Relaxed structures from a DFT study of Y on In's site in In2O3 (Ia-3)

They can include metastable forms and reference structures, such as a clean host or a free molecule. Learned potentials proposed many of the starting structures, and made any amorphous part.

A periodic cell (In31O48Y), relaxed in r2SCAN:
80
Lattice="0 0 -10.1568 0 10.1568 0 10.1568 0 0" pbc="T T T"
In 7.603 7.261 -10.149
In 2.56 7.941 -10.147
O 3.644 1.338 -9.188
O 6.492 3.742 -9.189
O 1.421 6.412 -9.187
O 8.678 8.786 -9.143
O 9.139 1.477 -8.789
O 0.97 3.645 -8.821
O 6.038 6.494 -8.811
O 4.125 8.729 -8.816
O 6.411 0.972 -8.737
O 3.736 4.111 -8.735
O 8.812 6.03 -8.732
O 1.369 9.14 -8.682
In 5.071 2.539 -7.964
In 10.143 7.596 -7.944
In 7.94 0.012 -7.598
In 2.193 5.072 -7.62
In 7.267 5.074 -7.616
In 2.895 10.146 -7.607
In 10.145 2.553 -7.263
In 5.081 7.614 -7.271
O 1.337 0.971 -6.514
O 8.808 4.117 -6.497
O 3.737 6.042 -6.507
O 6.414 9.187 -6.496
O 4.11 1.424 -6.422
O 6.041 3.651 -6.421
O 0.969 6.493 -6.418
O 9.183 8.734 -6.414
O 8.729 1.343 -6.033
O 1.423 3.737 -6.048
O 6.503 6.418 -6.045
O 3.661 8.809 -6.042
In 5.077 0 -5.081
In 10.156 -0.001 -5.081
In 2.538 2.195 -5.087
In 7.613 2.888 -5.077
In 5.077 5.078 -5.081
In 10.155 5.079 -5.081
In 2.542 7.269 -5.085
In 7.616 7.962 -5.075
O 6.493 1.347 -4.119
O 3.65 3.738 -4.117
O 8.731 6.419 -4.115
O 1.426 8.813 -4.129
O 3.741 0.97 -3.665
O 0.971 1.422 -3.747
O 9.185 3.663 -3.745
O 6.418 4.114 -3.654
O 1.347 6.04 -3.665
O 4.113 6.505 -3.741
O 6.043 8.732 -3.74
O 8.817 9.185 -3.648
In 5.073 2.543 -2.891
In 0.009 7.604 -2.898
In 7.26 0.009 -2.555
In 2.214 10.143 -2.563
In 2.887 5.082 -2.545
In 7.961 5.084 -2.542
In 0.011 2.561 -2.218
In 5.083 7.617 -2.197
O 8.785 1.015 -1.48
O 1.342 4.126 -1.43
O 6.418 6.045 -1.427
O 1.015 8.679 -1.373
O 3.744 9.184 -1.424
O 6.029 1.427 -1.346
O 4.116 3.662 -1.35
O 9.185 6.511 -1.341
O 1.476 1.37 -1.018
O 8.733 3.744 -0.975
O 3.662 6.414 -0.972
O 6.51 8.818 -0.973
Y -0.001 0 -0.002
In 5.077 0 -0.003
In 7.595 2.215 -0.015
In 2.551 2.895 -0.012
In 5.077 5.078 -0.003
In 10.156 5.078 -0.003

A periodic cell (In31O48Y, charge +2), relaxed in r2SCAN:
80
Lattice="0 0 -10.1568 0 10.1568 0 10.1568 0 0" pbc="T T T"
In 2.61 2.945 -10.152
In 5.135 5.082 -10.15
In 7.536 2.273 -10.064
In 7.634 7.315 -10.147
In 2.767 7.798 -9.929
Y 0.199 0.203 -9.812
O 3.648 1.333 -9.181
O 1.433 6.366 -9.186
O 8.761 8.852 -9.173
O 6.489 3.778 -9.138
O 9.057 1.57 -8.774
O 0.978 3.611 -8.809
O 8.815 6.017 -8.769
O 6.064 6.527 -8.806
O 4.231 8.759 -8.756
O 6.381 0.983 -8.717
O 3.758 4.133 -8.718
O 1.493 9.024 -8.701
In 10.14 7.552 -7.954
In 5.059 2.556 -7.919
In 7.905 -0.001 -7.59
In 2.2 5.048 -7.581
In 7.274 5.096 -7.592
In 2.961 10.138 -7.565
In 10.128 2.599 -7.214
In 5.09 7.585 -7.219
O 1.322 0.945 -6.589
O 8.807 4.144 -6.473
O 3.728 6.039 -6.481
O 9.193 8.719 -6.463
O 6.396 9.18 -6.488
O 4.116 1.419 -6.389
O 6.048 3.646 -6.4
O 0.974 6.494 -6.401
O 8.731 1.344 -6.053
O 1.426 3.733 -6.02
O 6.487 6.391 -6.035
O 3.638 8.802 -5.997
In 2.565 2.201 -5.099
In 7.616 2.878 -5.072
In 0.001 5.084 -5.059
In 5.073 5.057 -5.063
In 7.585 7.93 -5.129
In 5.079 10.144 -5.056
In 10.153 10.143 -5.121
In 2.529 7.262 -5.042
O 6.514 1.323 -4.103
O 3.659 3.719 -4.093
O 8.683 6.389 -4.122
O 1.4 8.797 -3.993
O 0.993 1.431 -3.813
O 8.72 9.171 -3.821
O 9.204 3.645 -3.733
O 4.098 6.479 -3.722
O 5.993 8.685 -3.74
O 3.777 0.97 -3.617
O 6.432 4.101 -3.644
O 1.315 6.063 -3.62
In 10.03 7.623 -2.976
In 5.123 2.54 -2.88
In 2.196 0.076 -2.572
In 7.246 10.073 -2.607
In 2.895 5.068 -2.55
In 7.972 5.053 -2.537
In 0.124 2.583 -2.267
In 5.064 7.585 -2.196
O 0.019 9.54 -1.705
O 9.185 0.532 -1.646
O 6.217 1.402 -1.35
O 1.373 4.138 -1.414
O 6.48 6.055 -1.411
O 4.18 3.646 -1.334
O 9.257 6.524 -1.341
O 3.53 9.118 -1.339
O 1.534 1.425 -1.005
O 8.773 3.58 -1.009
O 3.703 6.375 -0.957
O 6.444 8.819 -0.983
In 5.073 0.021 -0.008
In 0.004 5.033 0.001

A periodic cell (In31O48Y), relaxed in r2SCAN:
80
Lattice="0 0 -10.1568 0 10.1568 0 10.1568 0 0" pbc="T T T"
O 3.689 1.36 -9.223
O 6.508 3.735 -9.192
O 1.423 6.409 -9.194
O 8.702 8.809 -9.191
O 4.129 8.666 -8.865
O 9.185 1.42 -8.818
O 0.971 3.645 -8.815
O 6.059 6.487 -8.819
O 1.288 9.159 -8.77
O 6.413 0.964 -8.734
O 3.739 4.112 -8.734
O 8.816 6.035 -8.741
In 5.091 2.553 -7.959
In 10.136 7.604 -7.969
Y 2.881 -0.001 -7.62
In 7.955 0 -7.62
In 2.195 5.078 -7.62
In 7.278 5.077 -7.62
In 10.136 2.551 -7.27
In 5.091 7.602 -7.282
O 1.288 0.997 -6.47
O 8.816 4.12 -6.498
O 3.74 6.043 -6.505
O 6.412 9.191 -6.506
O 4.13 1.49 -6.376
O 6.058 3.668 -6.42
O 0.971 6.511 -6.424
O 9.184 8.736 -6.422
O 8.703 1.346 -6.048
O 1.424 3.747 -6.045
O 6.509 6.42 -6.048
O 3.689 8.795 -6.018
In 5.089 0.015 -5.069
In 10.129 0.015 -5.064
In 2.53 2.215 -5.057
In 7.615 2.892 -5.074
In 0.002 5.086 -5.08
In 5.081 5.08 -5.079
In 2.545 7.269 -5.073
In 7.614 7.964 -5.082
O 6.508 1.348 -4.101
O 3.657 3.747 -4.103
O 8.73 6.422 -4.115
O 1.419 8.821 -4.123
O 0.964 1.428 -3.724
O 9.193 3.657 -3.737
O 6.42 4.114 -3.653
O 1.343 6.048 -3.654
O 4.114 6.501 -3.739
O 6.049 8.734 -3.739
O 8.809 9.187 -3.651
O 3.735 0.974 -3.647
In 5.081 2.542 -2.881
In 10.155 7.615 -2.894
In 2.192 -0.001 -2.541
In 7.27 -0.001 -2.541
In 2.884 5.078 -2.541
In 7.966 5.078 -2.542
In 10.155 2.54 -2.189
In 5.081 7.613 -2.201
O 8.81 0.968 -1.431
O 1.342 4.107 -1.429
O 6.421 6.041 -1.431
O 0.963 8.727 -1.358
O 3.735 9.182 -1.436
O 6.049 1.421 -1.344
O 4.114 3.655 -1.345
O 9.193 6.498 -1.346
O 1.42 1.335 -0.96
O 8.731 3.734 -0.969
O 3.657 6.408 -0.981
O 6.508 8.806 -0.982
In 7.615 2.192 -0.001
In 2.545 2.887 -0.011
In 0.003 5.07 -0.004
In 5.081 5.075 -0.004
In 7.615 7.262 -0.009
In 2.53 7.939 -0.026
In 5.089 10.14 -0.015
In 10.13 10.14 -0.019

A periodic cell (In31O48Y, charge +2), relaxed in r2SCAN:
80
Lattice="0 0 -10.1568 0 10.1568 0 10.1568 0 0" pbc="T T T"
O 3.708 1.37 -9.251
O 6.516 3.742 -9.183
O 8.781 8.803 -9.177
O 1.401 6.586 -9.135
O 9.111 1.454 -8.86
O 4.047 8.633 -8.896
O 0.98 3.708 -8.837
O 6.057 6.508 -8.822
O 6.379 0.956 -8.723
O 3.738 4.124 -8.742
O 8.811 6.018 -8.741
O 1.01 9.633 -8.18
In 5.093 2.58 -7.963
In 10.046 7.545 -7.864
Y 3.105 0.001 -7.617
In 7.934 0 -7.617
In 2.21 5.078 -7.618
In 7.268 5.079 -7.618
In 10.046 2.611 -7.372
In 5.092 7.577 -7.273
O 1.003 0.513 -7.059
O 8.811 4.138 -6.496
O 3.738 6.033 -6.494
O 6.377 9.201 -6.513
O 6.058 3.65 -6.414
O 0.98 6.447 -6.399
O 9.109 8.701 -6.377
O 4.049 1.527 -6.339
O 8.783 1.353 -6.059
O 1.401 3.569 -6.102
O 6.515 6.415 -6.052
O 3.706 8.789 -5.986
In 7.634 2.886 -5.077
In 0.012 5.05 -5.063
In 5.119 5.096 -5.07
In 2.562 7.255 -5.051
In 5.101 0.009 -5.028
In 2.611 2.297 -4.952
In 7.591 7.929 -5.044
In 10.074 10.104 -5.039
O 6.529 1.345 -4.116
O 3.707 3.793 -4.079
O 8.753 6.407 -4.102
O 1.419 8.815 -4.09
O 0.994 1.401 -3.849
O 9.219 3.636 -3.748
O 6.457 4.117 -3.658
O 4.138 6.511 -3.737
O 6.069 8.738 -3.728
O 3.763 0.999 -3.611
O 1.358 6.034 -3.648
O 8.818 9.153 -3.603
In 5.14 2.567 -2.867
In 0.015 7.603 -2.864
In 2.215 -0.001 -2.539
In 7.281 0 -2.54
In 2.911 5.079 -2.54
In 7.992 5.078 -2.54
In 0.015 2.552 -2.216
In 5.139 7.59 -2.213
O 8.818 1.003 -1.477
O 3.763 9.158 -1.467
O 6.069 1.418 -1.351
O 1.359 4.121 -1.433
O 6.457 6.04 -1.423
O 4.138 3.647 -1.343
O 9.219 6.521 -1.332
O 0.994 8.754 -1.231
O 1.42 1.341 -0.988
O 8.755 3.75 -0.978
O 3.707 6.364 -1.001
O 6.53 8.812 -0.963
In 2.611 7.86 -0.125
In 5.102 10.148 -0.052
In 10.073 0.05 -0.042
In 7.592 2.227 -0.036
In 2.562 2.903 -0.03
In 0.013 5.106 -0.017
In 5.119 5.061 -0.01
In 7.633 7.269 -0.002

A periodic cell (In63O96Y), relaxed in r2SCAN:
160
Lattice="-10.1568 -10.1568 0 -10.1568 0 -10.1568 0 -10.1568 -10.1568" pbc="T T T"
O -11.613 -11.502 -19.346
O -14.273 -13.811 -18.972
O -16.58 -16.202 -18.889
In -13.04 -15.229 -17.772
In -12.363 -10.157 -17.775
In -15.24 -12.695 -17.431
In -10.177 -7.611 -17.421
O -16.579 -14.266 -16.659
O -13.902 -11.125 -16.659
O -14.255 -16.645 -16.576
O -11.13 -11.577 -16.578
O -8.861 -9.163 -16.63
O -16.189 -18.831 -16.537
O -18.896 -16.567 -16.2
O -13.814 -13.889 -16.204
O -11.613 -8.812 -16.203
In -15.226 -20.299 -15.222
In -12.694 -17.423 -15.234
In -15.235 -15.232 -15.235
In -17.777 -13.039 -15.236
In -12.699 -12.35 -15.238
In -10.181 -10.139 -15.224
In -7.63 -7.941 -15.214
O -13.804 -18.965 -14.258
O -16.659 -16.568 -14.258
O -11.581 -13.891 -14.268
O -8.737 -11.491 -14.274
O -13.819 -8.815 -14.264
O -11.121 -16.657 -13.894
O -16.206 -13.809 -13.897
O -14.269 -11.58 -13.896
O -9.194 -8.729 -13.879
O -11.13 -6.503 -13.892
O -13.893 -16.2 -13.81
O -18.974 -14.265 -13.81
O -8.815 -14.264 -13.809
O -11.503 -11.126 -13.808
O -6.424 -9.183 -13.803
In -15.234 -17.77 -13.037
In -10.158 -12.695 -13.042
In -17.432 -15.235 -12.696
In -12.349 -15.235 -12.696
In -13.044 -10.156 -12.698
In -7.966 -10.156 -12.693
In -2.887 -10.158 -12.693
In -12.357 -5.078 -12.696
In -15.234 -12.701 -12.356
In -5.084 -12.695 -12.353
In -10.158 -17.775 -12.349
In -10.162 -7.616 -12.345
O -11.503 -19.344 -11.584
O -8.815 -16.206 -11.582
O -13.893 -14.27 -11.582
O -16.581 -11.131 -11.59
O -6.425 -11.127 -11.581
O -11.502 -9.19 -11.579
O -8.818 -6.048 -11.582
O -11.121 -13.815 -11.499
O -19.35 -11.583 -11.513
O -9.192 -11.581 -11.499
O -14.267 -8.734 -11.5
O -4.113 -8.732 -11.496
O -6.05 -6.506 -11.495
O -11.13 -3.655 -11.5
O -11.582 -16.579 -11.124
O -16.659 -13.904 -11.134
O -6.508 -13.893 -11.125
O -13.805 -11.505 -11.133
O -3.663 -11.499 -11.128
O -8.737 -8.816 -11.119
O -11.587 -6.421 -11.125
In -7.613 -17.428 -10.164
In -10.155 -15.24 -10.155
In -5.083 -15.234 -10.156
In -12.693 -13.047 -10.159
In -17.786 -12.373 -10.179
In -7.622 -12.352 -10.156
In -15.227 -10.171 -10.171
In -10.161 -10.158 -10.156
In -5.084 -10.156 -10.157
In -12.7 -7.963 -10.157
In -2.542 -7.964 -10.154
In -7.62 -7.274 -10.155
In -10.16 -5.082 -10.159
In -5.078 -5.081 -10.158
In -12.708 -2.887 -10.161
O -8.734 -13.895 -9.187
O -11.585 -11.501 -9.188
O -16.627 -8.799 -9.214
O -6.507 -8.815 -9.187
O -13.808 -6.416 -9.189
O -3.656 -6.424 -9.188
O -8.738 -3.746 -9.191
O -16.19 -11.64 -8.856
O -9.188 -16.667 -8.811
O -14.255 -13.824 -8.816
O -6.052 -11.581 -8.816
O -11.131 -8.733 -8.815
O -0.974 -8.737 -8.814
O -9.192 -6.505 -8.816
O -8.861 -0.994 -8.763
O -11.495 -14.271 -8.731
O -8.82 -11.126 -8.733
O -13.9 -9.192 -8.729
O -3.745 -9.188 -8.733
O -6.422 -6.047 -8.733
O -11.505 -4.114 -8.74
In -10.159 -12.696 -7.961
In -15.225 -7.6 -7.957
In -5.083 -7.618 -7.961
In -10.177 -2.546 -7.971
In -7.965 -15.235 -7.615
Y -17.439 -10.156 -7.618
In -12.353 -10.157 -7.618
In -7.278 -10.157 -7.618
In -7.965 -5.078 -7.619
In -2.883 -5.084 -7.619
In -10.159 -7.617 -7.274
In -5.068 -2.557 -7.278
O -13.901 -11.121 -6.507
O -8.82 -9.188 -6.503
O -11.495 -6.043 -6.504
O -1.349 -6.043 -6.496
O -6.423 -4.112 -6.503
O -9.192 -13.807 -6.419
O -11.131 -11.581 -6.42
O -6.052 -8.733 -6.42
O -4.116 -6.501 -6.42
O -9.188 -3.646 -6.424
O -6.508 -11.498 -6.049
O -11.585 -8.813 -6.047
O -8.735 -6.419 -6.048
O -3.652 -3.74 -6.046
O -6.471 -1.357 -6.021
In -12.701 -12.35 -5.078
In -10.161 -10.155 -5.079
In -5.084 -10.157 -5.079
In -7.621 -7.962 -5.079
In -2.551 -7.27 -5.074
In -10.155 -5.073 -5.081
In -5.083 -5.08 -5.079
In -0.004 -5.074 -5.076
In -7.613 -2.885 -5.07
O -8.737 -11.497 -4.116
O -6.507 -6.421 -4.11
O -1.43 -3.736 -4.11
O -11.502 -11.123 -3.656
O -6.425 -9.187 -3.654
O -9.192 -8.731 -3.736
O -3.743 -6.046 -3.653
O -6.047 -3.659 -3.734
O -4.11 -1.421 -3.735
In -10.162 -12.697 -2.89
In -5.084 -7.618 -2.882
In -7.965 -10.157 -2.542
In -7.274 -5.079 -2.539
O -3.743 -4.111 -1.426
O -6.047 -6.498 -1.344
O -8.737 -8.822 -0.962
In -0.025 -0.017 -0.011

A periodic cell (In63O96Y, charge +2), relaxed in r2SCAN:
160
Lattice="-10.1568 -10.1568 0 -10.1568 0 -10.1568 0 -10.1568 -10.1568" pbc="T T T"
O -11.562 -11.51 -19.334
O -14.279 -13.813 -18.971
O -16.584 -16.217 -18.895
O -9.152 -10.678 -18.334
In -13.059 -15.244 -17.772
In -12.416 -10.158 -17.774
In -10.287 -7.562 -17.517
In -15.273 -12.701 -17.44
O -9.156 -9.644 -17.218
O -16.602 -14.292 -16.655
O -13.941 -11.129 -16.662
O -14.274 -16.668 -16.572
O -16.28 -18.794 -16.506
O -11.229 -11.607 -16.546
O -18.935 -16.749 -16.251
O -13.834 -13.896 -16.219
O -11.561 -8.805 -16.214
In -12.69 -17.432 -15.238
In -15.225 -15.218 -15.236
In -10.161 -15.243 -15.225
In -17.792 -13.048 -15.227
In -12.758 -12.377 -15.21
In -10.262 -10.207 -15.213
In -5.052 -10.152 -15.178
In -10.17 -5.1 -15.227
In -7.563 -7.871 -15.119
O -13.807 -18.967 -14.252
O -11.592 -13.899 -14.268
O -8.759 -11.484 -14.31
O -13.818 -8.822 -14.285
O -16.633 -16.528 -14.232
O -9.19 -8.75 -14.027
O -11.126 -16.663 -13.896
O -16.209 -13.803 -13.901
O -14.287 -11.565 -13.897
O -11.127 -6.52 -13.904
O -13.888 -16.198 -13.816
O -18.984 -14.285 -13.809
O -8.815 -14.259 -13.807
O -11.529 -11.151 -13.787
O -6.412 -9.168 -13.781
In -15.203 -17.753 -13.012
In -10.165 -12.709 -13.038
In -17.434 -15.236 -12.696
In -12.348 -15.236 -12.696
In -7.966 -10.179 -12.717
In -2.892 -10.17 -12.687
In -13.048 -10.144 -12.704
In -12.361 -5.079 -12.696
In -10.165 -17.763 -12.352
In -15.203 -12.718 -12.379
In -10.162 -7.614 -12.374
In -5.084 -12.701 -12.342
O -11.529 -19.32 -11.605
O -8.815 -16.212 -11.585
O -13.888 -14.273 -11.576
O -16.569 -11.146 -11.611
O -6.431 -11.133 -11.592
O -11.492 -9.178 -11.605
O -8.827 -6.028 -11.582
O -11.126 -13.809 -11.496
O -9.192 -11.579 -11.516
O -14.253 -8.722 -11.51
O -4.131 -8.748 -11.493
O -6.052 -6.513 -11.49
O -11.127 -3.638 -11.488
O -19.345 -11.563 -11.365
O -16.633 -13.943 -11.16
O -8.742 -8.803 -11.192
O -11.592 -16.573 -11.123
O -6.512 -13.898 -11.123
O -13.807 -11.504 -11.14
O -3.663 -11.492 -11.107
O -11.582 -6.411 -11.139
In -17.719 -12.444 -10.272
In -7.61 -17.423 -10.178
In -10.161 -15.229 -10.167
In -5.084 -15.231 -10.164
In -12.69 -13.039 -10.154
In -7.634 -12.359 -10.16
In -15.208 -10.161 -10.213
In -10.165 -10.158 -10.174
In -5.114 -10.158 -10.15
In -0.106 -10.108 -10.179
In -12.69 -7.953 -10.165
In -2.601 -7.938 -10.181
In -7.635 -7.266 -10.164
In -10.17 -5.058 -10.164
In -5.068 -5.096 -10.156
In -12.719 -2.883 -10.159
O -8.741 -13.899 -9.182
O -11.588 -11.494 -9.186
O -16.602 -8.8 -9.246
O -6.543 -8.807 -9.188
O -13.807 -6.418 -9.198
O -3.676 -6.418 -9.173
O -8.777 -3.566 -9.141
O -16.278 -11.677 -8.886
O -9.198 -16.667 -8.829
O -14.274 -13.802 -8.82
O -6.077 -11.581 -8.817
O -11.13 -8.723 -8.829
O -1.073 -8.709 -8.846
O -9.199 -6.441 -8.82
O -11.505 -14.274 -8.729
O -8.84 -11.127 -8.741
O -13.923 -9.204 -8.721
O -3.784 -9.185 -8.729
O -6.445 -6.022 -8.736
O -11.526 -4.127 -8.74
In -10.165 -12.706 -7.956
In -15.217 -7.581 -7.973
In -5.116 -7.612 -7.951
In -10.287 -2.596 -7.875
In -7.969 -15.258 -7.629
Y -17.224 -10.157 -7.617
In -12.351 -10.158 -7.618
In -7.305 -10.157 -7.618
In -7.968 -5.056 -7.605
In -2.902 -5.069 -7.62
In -10.165 -7.609 -7.279
In -5.06 -2.576 -7.262
O -13.924 -11.109 -6.514
O -8.84 -9.188 -6.494
O -11.505 -6.04 -6.506
O -1.369 -6.031 -6.495
O -6.427 -4.097 -6.497
O -9.2 -13.872 -6.414
O -11.131 -11.593 -6.406
O -6.078 -8.734 -6.418
O -4.122 -6.5 -6.42
O -9.199 -3.647 -6.405
O -8.741 -6.415 -6.053
O -6.544 -11.508 -6.047
O -11.589 -8.821 -6.05
O -3.651 -3.739 -6.037
O -6.445 -1.357 -5.988
In -12.69 -12.36 -5.069
In -10.165 -10.156 -5.061
In -5.114 -10.156 -5.084
In -7.634 -7.956 -5.075
In -2.562 -7.274 -5.077
In -5.083 -5.082 -5.071
In -7.61 -2.892 -5.056
O -6.511 -6.417 -4.112
O -1.424 -3.747 -4.096
O -8.741 -11.51 -4.043
O -9.192 -8.734 -3.718
O -3.739 -6.049 -3.654
O -6.046 -3.656 -3.731
O -4.097 -1.435 -3.724
O -11.492 -11.136 -3.629
O -6.43 -9.181 -3.642
In -10.161 -12.7 -2.86
In -5.083 -7.614 -2.894
In -7.965 -10.134 -2.517
In -7.273 -5.079 -2.539
O -3.74 -4.108 -1.424
O -6.046 -6.503 -1.347
O -8.759 -8.83 -0.924

A periodic cell (In31O48Y, charge +2), relaxed in HSE06:
80
Lattice="0 0 -10.1568 0 10.1568 0 10.1568 0 0" pbc="T T T"
In 7.63 7.279 -10.155
O 3.714 1.372 -9.25
O 6.505 3.744 -9.185
O 8.783 8.812 -9.173
O 1.399 6.601 -9.134
O 9.107 1.464 -8.861
O 4.036 8.643 -8.887
O 0.972 3.724 -8.833
O 6.059 6.504 -8.814
O 6.379 0.958 -8.721
O 3.73 4.124 -8.747
O 8.807 6.03 -8.739
O 1.026 9.653 -8.169
In 5.089 2.582 -7.97
In 10.051 7.548 -7.872
Y 3.104 -0.001 -7.618
In 7.933 -0.001 -7.618
In 2.204 5.079 -7.619
In 7.264 5.078 -7.618
In 10.05 2.609 -7.365
In 5.089 7.574 -7.266
O 1.025 0.498 -7.07
O 8.807 4.127 -6.498
O 3.73 6.033 -6.49
O 6.379 9.198 -6.515
O 6.06 3.653 -6.422
O 0.972 6.432 -6.403
O 9.107 8.692 -6.376
O 4.036 1.513 -6.349
O 8.784 1.345 -6.064
O 1.399 3.555 -6.104
O 6.505 6.413 -6.051
O 3.713 8.784 -5.986
In 7.63 2.877 -5.081
In 0.009 5.047 -5.061
In 5.113 5.088 -5.07
In 5.105 0 -5.026
In 2.618 2.292 -4.958
In 2.561 7.254 -5.049
In 7.595 7.923 -5.048
In 10.076 10.1 -5.039
O 6.524 1.338 -4.111
O 3.703 3.789 -4.071
O 8.753 6.403 -4.092
O 1.413 8.806 -4.075
O 1.004 1.395 -3.864
O 9.214 3.637 -3.749
O 6.455 4.103 -3.662
O 1.362 6.037 -3.655
O 4.137 6.505 -3.738
O 6.085 8.737 -3.729
O 3.767 0.999 -3.613
O 8.826 9.152 -3.609
In 5.137 2.562 -2.86
In 0.018 7.601 -2.86
In 2.217 0 -2.54
In 7.291 0 -2.54
In 2.911 5.078 -2.539
In 7.983 5.078 -2.54
In 0.018 2.556 -2.22
In 5.136 7.595 -2.219
O 8.826 1.004 -1.471
O 3.767 9.158 -1.467
O 6.085 1.419 -1.35
O 1.362 4.118 -1.425
O 6.455 6.053 -1.417
O 4.138 3.651 -1.341
O 9.214 6.52 -1.331
O 1.005 8.762 -1.216
O 1.413 1.35 -1.004
O 8.753 3.753 -0.987
O 3.703 6.368 -1.008
O 6.524 8.818 -0.968
In 5.105 0 -0.053
In 2.618 7.865 -0.122
In 10.076 0.056 -0.041
In 7.595 2.233 -0.031
In 2.561 2.902 -0.03
In 0.009 5.109 -0.019
In 5.113 5.068 -0.009

A periodic cell (In31O48Y), relaxed in HSE06:
80
Lattice="0 0 -10.1568 0 10.1568 0 10.1568 0 0" pbc="T T T"
O 3.689 1.358 -9.214
O 6.506 3.733 -9.189
O 1.422 6.407 -9.192
O 8.702 8.808 -9.189
O 4.122 8.675 -8.856
O 9.182 1.417 -8.815
O 0.974 3.646 -8.813
O 6.061 6.484 -8.816
O 1.293 9.156 -8.769
O 6.412 0.965 -8.735
O 3.737 4.11 -8.738
O 8.817 6.04 -8.743
In 5.09 2.555 -7.961
In 10.138 7.608 -7.971
Y 2.873 0 -7.62
In 7.955 -0.001 -7.62
In 2.196 5.077 -7.62
In 7.28 5.078 -7.62
In 10.139 2.548 -7.269
In 5.091 7.6 -7.279
O 1.294 1 -6.47
O 8.818 4.115 -6.497
O 3.737 6.046 -6.503
O 6.412 9.19 -6.505
O 4.122 1.48 -6.383
O 6.061 3.671 -6.424
O 0.974 6.509 -6.427
O 9.182 8.739 -6.425
O 8.703 1.348 -6.051
O 6.507 6.422 -6.05
O 1.422 3.749 -6.047
O 3.689 8.798 -6.026
In 5.087 0.012 -5.066
In 10.133 0.017 -5.069
In 2.528 2.217 -5.059
In 7.614 2.891 -5.074
In 0.003 5.086 -5.08
In 5.08 5.079 -5.081
In 2.547 7.271 -5.074
In 7.615 7.965 -5.084
O 6.503 1.348 -4.098
O 3.658 3.745 -4.1
O 8.735 6.424 -4.112
O 1.418 8.82 -4.123
O 3.731 0.977 -3.652
O 0.967 1.425 -3.722
O 9.189 3.66 -3.735
O 6.421 4.11 -3.656
O 1.346 6.052 -3.658
O 4.112 6.498 -3.739
O 6.053 8.737 -3.738
O 8.811 9.188 -3.658
In 5.079 2.541 -2.88
In -0.001 7.617 -2.895
In 2.191 -0.001 -2.542
In 2.886 5.078 -2.542
In 7.965 5.078 -2.542
In 7.272 10.156 -2.541
In 0 2.539 -2.188
In 5.079 7.614 -2.204
O 8.811 0.968 -1.425
O 1.347 4.104 -1.425
O 6.421 6.045 -1.427
O 0.967 8.729 -1.361
O 3.731 9.179 -1.432
O 6.054 1.418 -1.346
O 4.112 3.657 -1.344
O 9.19 6.496 -1.348
O 1.419 1.335 -0.96
O 8.734 3.731 -0.971
O 3.658 6.411 -0.983
O 6.502 8.806 -0.984
In 7.615 2.19 0.001
In 2.547 2.884 -0.009
In 0.003 5.07 -0.003
In 5.081 5.076 -0.003
In 7.614 7.264 -0.009
In 2.528 7.938 -0.025
In 5.087 10.143 -0.017
In 10.133 10.138 -0.014

A periodic cell (In31O48Y, charge +1, net moment 1 μB), relaxed in HSE06:
80
Lattice="0 0 -10.1568 0 10.1568 0 10.1568 0 0" pbc="T T T"
In 7.622 2.212 -10.147
O 3.696 1.326 -9.211
O 6.497 3.821 -9.17
O 1.373 6.399 -9.197
O 8.724 8.82 -9.195
O 5.933 6.653 -8.886
O 4.226 8.557 -8.878
O 9.184 1.42 -8.812
O 0.963 3.651 -8.81
O 8.713 6.068 -8.756
O 1.337 9.133 -8.788
O 6.419 1.008 -8.734
O 3.73 4.103 -8.746
In 10.129 7.612 -7.971
In 5.081 2.564 -7.95
In 7.957 0.013 -7.619
In 7.308 5.041 -7.567
In 2.185 5.074 -7.619
Y 2.883 10.148 -7.605
In 10.15 2.538 -7.264
In 5.072 7.625 -7.14
O 1.306 0.985 -6.481
O 8.834 4.103 -6.486
O 3.732 6.035 -6.484
O 6.418 9.208 -6.482
O 4.125 1.48 -6.378
O 6.067 3.664 -6.409
O 0.965 6.503 -6.434
O 9.181 8.745 -6.433
O 6.514 6.416 -6.089
O 8.715 1.348 -6.046
O 1.426 3.741 -6.046
O 3.68 8.803 -5.998
In 10.14 0.016 -5.068
In 2.529 2.213 -5.051
In 7.627 2.881 -5.055
In 0.008 5.077 -5.072
In 5.071 5.062 -5.066
In 2.528 7.258 -5.06
In 7.631 7.976 -5.079
In 5.095 0.031 -5.044
O 6.508 1.355 -4.086
O 3.656 3.738 -4.093
O 8.729 6.425 -4.118
O 1.419 8.818 -4.124
O 0.971 1.423 -3.725
O 9.186 3.664 -3.726
O 6.418 4.114 -3.652
O 1.337 6.048 -3.659
O 4.112 6.494 -3.739
O 6.057 8.734 -3.74
O 8.816 9.192 -3.662
O 3.736 0.974 -3.64
In 5.079 2.54 -2.878
In 10.155 7.619 -2.907
In 2.864 5.063 -2.55
In 7.288 0.016 -2.547
In 7.959 5.081 -2.544
In 2.192 10.154 -2.541
In -0.001 2.537 -2.19
In 5.071 7.622 -2.208
O 8.816 0.979 -1.419
O 1.333 4.097 -1.42
O 6.418 6.059 -1.407
O 9.194 6.492 -1.359
O 0.96 8.728 -1.369
O 3.728 9.176 -1.406
O 6.067 1.444 -1.337
O 4.09 3.638 -1.349
O 1.421 1.331 -0.962
O 8.721 3.739 -0.967
O 3.636 6.399 -1
O 6.506 8.833 -1.004
In 5.042 5.052 -0.054
In 7.653 7.318 -0.079
In 2.501 7.914 -0.052
In 5.105 0.011 -0.037
In 2.53 2.872 -0.005
In 10.138 5.059 -0.004
In 10.146 10.15 -0.016
